Relaxed structures: YAu4Zn3

In YAu4Zn3, one Y atom in 4 was replaced by Sc or Zr. All runs used one cell of 32 atoms, in which the atoms and the lattice relaxed.

YAu4Zn3 (R-3m), relaxed in r2SCAN:
{"group": "R-3m", "cell": {"a": 4.409, "c": 25.628}, "sites": [["Au", "6c", 0, 0, 0.1312], ["Au", "6c", 0, 0, 0.3963], ["Y", "3a", 0, 0, 0], ["Zn", "3b", 0, 0, 0.5], ["Zn", "6c", 0, 0, 0.2436]]}

YAu4Zn3 (R-3m), relaxed in HSE06:
{"group": "R-3m", "cell": {"a": 4.459, "c": 25.39}, "sites": [["Au", "6c", 0, 0, 0.1305], ["Au", "6c", 0, 0, 0.3957], ["Y", "3a", 0, 0, 0], ["Zn", "3b", 0, 0, 0.5], ["Zn", "6c", 0, 0, 0.2441]]}

Sc substituting for Y in YAu4Zn3 (R-3m), 1 in 4, relaxed in r2SCAN:
{"group": "R-3m", "cell": {"a": 8.826, "c": 25.208}, "sites": [["Au", "6c", 0, 0, 0.1314], ["Au", "6c", 0, 0, 0.3962], ["Au", "18h", 0.0024, 0.5012, 0.8697], ["Au", "18h", 0.0085, 0.5042, 0.606], ["Sc", "3a", 0, 0, 0], ["Y", "9e", 0, 0.5, 0], ["Zn", "3b", 0, 0, 0.5], ["Zn", "6c", 0, 0, 0.2467], ["Zn", "9d", 0, 0.5, 0.5], ["Zn", "18h", 0, 0.5, 0.244]]}

Sc substituting for Y in YAu4Zn3 (R-3m), 1 in 4, relaxed in PBEsol:
{"group": "R-3m", "cell": {"a": 8.819, "c": 24.573}, "sites": [["Au", "6c", 0, 0, 0.1297], ["Au", "6c", 0, 0, 0.3952], ["Au", "18h", 0.0022, 0.5011, 0.8698], ["Au", "18h", 0.0074, 0.5037, 0.607], ["Sc", "3a", 0, 0, 0], ["Y", "9e", 0, 0.5, 0], ["Zn", "3b", 0, 0, 0.5], ["Zn", "6c", 0, 0, 0.2473], ["Zn", "9d", 0, 0.5, 0.5], ["Zn", "18h", 0.0003, 0.5001, 0.246]]}

Sc substituting for Y in YAu4Zn3 (R-3m), 1 in 4, relaxed in HSE06:
{"group": "R-3m", "cell": {"a": 8.946, "c": 24.832}, "sites": [["Au", "6c", 0, 0, 0.1289], ["Au", "6c", 0, 0, 0.3952], ["Au", "18h", 0.0024, 0.5012, 0.8705], ["Au", "18h", 0.008, 0.504, 0.6072], ["Sc", "3a", 0, 0, 0], ["Y", "9e", 0, 0.5, 0], ["Zn", "3b", 0, 0, 0.5], ["Zn", "6c", 0, 0, 0.2466], ["Zn", "9d", 0, 0.5, 0.5], ["Zn", "18h", 0.0003, 0.5001, 0.2453]]}

Zr substituting for Y in YAu4Zn3 (R-3m), 1 in 4, relaxed in r2SCAN:
{"group": "R-3m", "cell": {"a": 8.817, "c": 25.249}, "sites": [["Au", "6c", 0, 0, 0.1314], ["Au", "6c", 0, 0, 0.3963], ["Au", "18h", 0.0034, 0.5017, 0.8703], ["Au", "18h", 0.0103, 0.5052, 0.6064], ["Y", "9e", 0, 0.5, 0], ["Zn", "3b", 0, 0, 0.5], ["Zn", "6c", 0, 0, 0.247], ["Zn", "9d", 0, 0.5, 0.5], ["Zn", "18h", 0.0011, 0.5005, 0.2438], ["Zr", "3a", 0, 0, 0]]}

Zr substituting for Y in YAu4Zn3 (R-3m), 1 in 4, relaxed in PBEsol:
{"group": "R-3m", "cell": {"a": 8.8, "c": 24.693}, "sites": [["Au", "6c", 0, 0, 0.13], ["Au", "6c", 0, 0, 0.3954], ["Au", "18h", 0.0027, 0.5013, 0.8701], ["Au", "18h", 0.0084, 0.5042, 0.6069], ["Y", "9e", 0, 0.5, 0], ["Zn", "3b", 0, 0, 0.5], ["Zn", "6c", 0, 0, 0.2472], ["Zn", "9d", 0, 0.5, 0.5], ["Zn", "18h", 0.0009, 0.5005, 0.2456], ["Zr", "3a", 0, 0, 0]]}

Zr substituting for Y in YAu4Zn3 (R-3m), 1 in 4, relaxed in HSE06:
{"group": "R-3m", "cell": {"a": 8.912, "c": 25.012}, "sites": [["Au", "6c", 0, 0, 0.1297], ["Au", "6c", 0, 0, 0.3955], ["Au", "18h", 0.0031, 0.5015, 0.8708], ["Au", "18h", 0.0103, 0.5051, 0.6071], ["Y", "9e", 0, 0.5, 0], ["Zn", "3b", 0, 0, 0.5], ["Zn", "6c", 0, 0, 0.2466], ["Zn", "9d", 0, 0.5, 0.5], ["Zn", "18h", 0.0013, 0.5006, 0.2448], ["Zr", "3a", 0, 0, 0]]}
